Relaxed structures: CoNiSi4

One point defect at a time was put into CoNiSi4: Co vacancy; Si-on-Co antisite; Co-on-Ni antisite. The perfect cell has 24 atoms. Its lattice was held, and the atoms relaxed.

A neutral Co vacancy in CoNiSi4 (Pmmn), 24-atom cell, relaxed in PBEsol (VASP):
{"group": "Fmm2", "cell": {"a": 7.532, "b": 10.682, "c": 15.089}, "sites": [["Co", "4a", 0, 0, 0.3139], ["Co", "8b", 0.25, 0.25, 0.1894], ["Ni", "4a", 0, 0, 0.0551], ["Ni", "4a", 0, 0, 0.5666], ["Ni", "8b", 0.25, 0.25, 0.437], ["Si", "8c", 0, 0.1203, 0.927], ["Si", "8c", 0, 0.122, 0.6943], ["Si", "8c", 0, 0.124, 0.4385], ["Si", "8c", 0, 0.1244, 0.1876], ["Si", "16e", 0.2445, 0.1201, 0.8114], ["Si", "16e", 0.2499, 0.1274, 0.5644]]}

A neutral Si-on-Co antisite in CoNiSi4 (Pmmn), 24-atom cell, relaxed in PBEsol (VASP):
{"group": "Fmm2", "cell": {"a": 7.532, "b": 10.682, "c": 15.089}, "sites": [["Co", "4a", 0, 0, 0.3136], ["Co", "8b", 0.25, 0.25, 0.186], ["Ni", "4a", 0, 0, 0.0618], ["Ni", "4a", 0, 0, 0.5631], ["Ni", "8b", 0.25, 0.25, 0.4386], ["Si", "4a", 0, 0, 0.8127], ["Si", "8c", 0, 0.1228, 0.438], ["Si", "8c", 0, 0.124, 0.1875], ["Si", "8c", 0, 0.131, 0.9422], ["Si", "8c", 0, 0.1327, 0.6829], ["Si", "16e", 0.2377, 0.1295, 0.3106], ["Si", "16e", 0.2499, 0.1252, 0.064]]}
